Relaxed structures: Hg2Zn3S2Te3

In Hg2Zn3S2Te3, a fraction x of the Zn atoms was replaced by Mg. Every composition used one cell of 20 atoms with 6 of these sites, and the atoms and the lattice relaxed.

Hg2Mg3S2Te3 (Cm), relaxed in PBEsol (VASP):
{"group": "Cm", "cell": {"a": 7.554, "b": 4.374, "c": 18.177, "beta": 97.87}, "sites": [["Hg", "2a", 0.192, 0.5, 0.0756], ["Hg", "2a", 0.2988, 0, 0.8962], ["Mg", "2a", 0.0031, 0.5, 0.5093], ["Mg", "2a", 0.0983, 0, 0.2955], ["Mg", "2a", 0.4074, 0.5, 0.7233], ["S", "2a", 0.1453, 0.5, 0.9356], ["S", "2a", 0.2507, 0, 0.7526], ["Te", "2a", 0.0468, 0, 0.1399], ["Te", "2a", 0.3562, 0.5, 0.5679], ["Te", "2a", 0.4514, 0, 0.3541]]}
